Sr2Ca2Sb2S (I4/mmm)

This crystal was derived from Sr2Ca2Bi2S (I4/mmm) by replacing Bi by Sb.

How was it computed?
Structure relaxed by HSE06 in our DFT code. Also run on that structure: GLLB-SC (GPAW). Relaxed separately: r2SCAN (our DFT code) and the machine-learned potential PET-OMat-S.

Computing times, on virtual CPUs of a shared AMD EPYC server
Method | k-points | One run
HSE06 (our DFT code) | 5×5×5 | 41 s on 4 CPUs
r2SCAN (our DFT code) | 5×5×5 | 38 s on 1 CPU
GLLB-SC (GPAW) | 5×5×5 | not given
r2SCAN-L (VASP) | 5×5×5 | not given
DD-RSH-CAM (VASP) | 3×3×3 | not given
PET-OMat-S | n/a | under 1 s on 1 CPU
One run is the wall time to compute the 7-atom cell from scratch, at fixed geometry with those k-points, plus any analysis of its bands, orbitals and charges, which differs between methods. One run of DD-RSH-CAM (VASP) leaves out the run for its permittivity.

Spin-orbit coupling is left out of the properties listed below, though the crystal holds Sb. The formation energy's elemental references include the S8 molecule.

Where are the atoms?
The crystal is tetragonal (I4/mmm). Its primitive cell in POSCAR format:
Sr2Ca2Sb2S
1.0
0 -3.6668 -3.6668
0 -3.6668 3.6668
-8.58 0 -3.6668
S Ca Sr Sb
1 2 2 2
Direct
0 0 0
0.5 0 0
0 0.5 0
0.1752 0.8248 0.6496
0.8248 0.1752 0.3504
0.3691 0.6309 0.2618
0.6309 0.3691 0.7382

What is known of its stability?
At 0 K, HSE06 finds no imaginary vibration at the zone centre, though PET-OMat-S finds it unstable, with imaginary vibration in a supercell of 28 atoms (down to 41i cm⁻¹).

What does the calculation predict?
Property | Method and value
Band gap (eV) | HSE06 gives 1.39, r2SCAN gives 1.19, GLLB-SC gives 2.11
Formation energy (eV/atom) | HSE06 gives −1.485, r2SCAN gives −1.584, PET-OMat-S gives −1.330
Volume per atom (Å³) | HSE06 gives 32.96, r2SCAN gives 32.98, PET-OMat-S gives 33.31
Bulk modulus (GPa) | PET-OMat-S gives 37
Harmonic-mean electron mass (m_e) | r2SCAN gives 0.284, GLLB-SC gives 0.316
Harmonic-mean hole mass (m_e) | r2SCAN gives 0.41, GLLB-SC gives 0.44

In HSE06 the gap is indirect. LDA in the program VASP disagrees on the band gap, giving 0.62 eV.